Tetragonal Pb3GeTe8 from first principles

Pb3GeTe8 was built from PbTe2 (I4/mcm) by replacing 25% of the Pb by Ge in an ordered pattern.

How was it computed?
r2SCAN: meta-GGA DFT (our DFT code), gave the structure
HSE06: hybrid DFT (our DFT code), relaxed for itself
PBEsol: plane-wave DFT (our DFT code), relaxed for itself
PET-MAD-S 1.6: machine-learned potential, relaxed for itself

Computing times, on virtual CPUs of a shared AMD EPYC server
Method | k-points | One run
r2SCAN (our DFT code) | 5×5×4 | 2.2 min on 1 CPU
PBEsol (our DFT code) | 5×5×4 | 94 s on 1 CPU
r2SCAN+SOC (VASP) | 5×5×4 | not given
HSE06 (our DFT code) | 5×5×4 | 1.7 min on 8 CPUs
PET-MAD-S 1.6 | n/a | under 1 s on 1 CPU
One run is the wall time to compute the 12-atom cell from scratch, at fixed geometry with those k-points, plus any analysis of its bands, orbitals and charges, which differs between methods.

A machine-learned potential finds that this structure, once disturbed, distorts and gains at least 18 meV per atom. HSE06 tends to make a metal's bands too wide and its moments too large, so a GGA is often nearer to measurement. The density of states is a broadened average over interpolated bands, and can be 20% or more from the value at the Fermi level itself.

Where are the atoms?
data_Pb3GeTe8
_symmetry_space_group_name_H-M 'P422'
_symmetry_Int_Tables_number 89
_cell_length_a 6.971
_cell_length_b 6.971
_cell_length_c 8.02
_cell_angle_alpha 90
_cell_angle_beta 90
_cell_angle_gamma 90
loop_
_atom_site_label
_atom_site_fract_x
_atom_site_fract_y
_atom_site_fract_z
Te1 0.3493 0.1313 0.2599
Ge1 0 0 0.5
Pb1 0.5 0.5 0
Pb2 0 0 0
Pb3 0.5 0.5 0.5

What does the calculation predict?
Method | Formation energy (eV/atom) | Volume per atom (Å³) | Density of states within 0.4 eV of E_F (states/eV per atom)
r2SCAN | −0.159 | 32.48 | 0.14
HSE06 | −0.158 | 31.95 | 0.09
PBEsol | −0.125 | 30.84 | 0.23
PET-MAD-S 1.6 | −0.177 | 32.30 | n/a

It has no band gap in r2SCAN, and the states at the Fermi level are mainly Te p. It has none in HSE06 either.

What is known of its stability?
At 0 K, r2SCAN finds it unstable, with imaginary vibration at the zone centre (down to 83i cm⁻¹).